Relaxed structures: ZnSnP2

In ZnSnP2, one Sn atom in 8 was replaced by Fe or Ta. All runs used one cell of 32 atoms, in which the atoms and the lattice relaxed.

Fe substituting for Sn in ZnSnP2 (I-42d), 1 in 8, spin-polarized, relaxed in r2SCAN (VASP):
{"group": "I-4", "cell": {"a": 7.937, "c": 22.478}, "sites": [["Fe", "2d", 0, 0.5, 0.75], ["P", "8g", 0.0101, 0.7411, 0.0642], ["P", "8g", 0.0111, 0.238, 0.3123], ["P", "8g", 0.0115, 0.7374, 0.5623], ["P", "8g", 0.0117, 0.256, 0.8073], ["Sn", "2a", 0, 0, 0], ["Sn", "2b", 0, 0, 0.5], ["Sn", "2c", 0, 0.5, 0.25], ["Sn", "8g", 0.2445, 0.7471, 0.8728], ["Zn", "4e", 0, 0, 0.2488], ["Zn", "4f", 0, 0.5, 0.0016], ["Zn", "8g", 0.2457, 0.251, 0.8735]]}

Fe substituting for Sn in ZnSnP2 (I-42d), 1 in 8, spin-polarized, relaxed in PBEsol (VASP) (doubtful):
{"group": "I-4", "cell": {"a": 7.909, "c": 22.111}, "sites": [["Fe", "2d", 0, 0.5, 0.75], ["P", "8g", 0.012, 0.7427, 0.0662], ["P", "8g", 0.0121, 0.734, 0.5618], ["P", "8g", 0.0126, 0.2359, 0.3122], ["P", "8g", 0.014, 0.2667, 0.8025], ["Sn", "2a", 0, 0, 0], ["Sn", "2b", 0, 0, 0.5], ["Sn", "2c", 0, 0.5, 0.25], ["Sn", "8g", 0.2414, 0.7454, 0.8713], ["Zn", "4e", 0, 0, 0.248], ["Zn", "4f", 0, 0.5, 0.004], ["Zn", "8g", 0.243, 0.2543, 0.8725]]}

Ta substituting for Sn in ZnSnP2 (I-42d), 1 in 8, spin-polarized, relaxed in r2SCAN (VASP):
{"group": "I-4", "cell": {"a": 7.969, "c": 22.633}, "sites": [["P", "8g", 0.009, 0.2499, 0.8104], ["P", "8g", 0.0106, 0.7393, 0.5625], ["P", "8g", 0.0117, 0.2394, 0.3124], ["P", "8g", 0.0123, 0.7393, 0.0626], ["Sn", "2a", 0, 0, 0], ["Sn", "2b", 0, 0, 0.5], ["Sn", "2c", 0, 0.5, 0.25], ["Sn", "8g", 0.2492, 0.2503, 0.1252], ["Ta", "2d", 0, 0.5, 0.75], ["Zn", "4e", 0, 0, 0.2503], ["Zn", "4f", 0, 0.5, 0.5001], ["Zn", "8g", 0.2489, 0.2505, 0.8746]]}

Ta substituting for Sn in ZnSnP2 (I-42d), 1 in 8, spin-polarized, relaxed in PBEsol (VASP):
{"group": "I-4", "cell": {"a": 7.936, "c": 22.521}, "sites": [["P", "8g", 0.0108, 0.2495, 0.8098], ["P", "8g", 0.0122, 0.7377, 0.5625], ["P", "8g", 0.0128, 0.238, 0.3123], ["P", "8g", 0.0133, 0.7383, 0.0628], ["Sn", "2a", 0, 0, 0], ["Sn", "2b", 0, 0, 0.5], ["Sn", "2c", 0, 0.5, 0.25], ["Sn", "8g", 0.2498, 0.7501, 0.8747], ["Ta", "2d", 0, 0.5, 0.75], ["Zn", "4e", 0, 0, 0.25], ["Zn", "4f", 0, 0.5, 0.0001], ["Zn", "8g", 0.249, 0.2505, 0.8746]]}
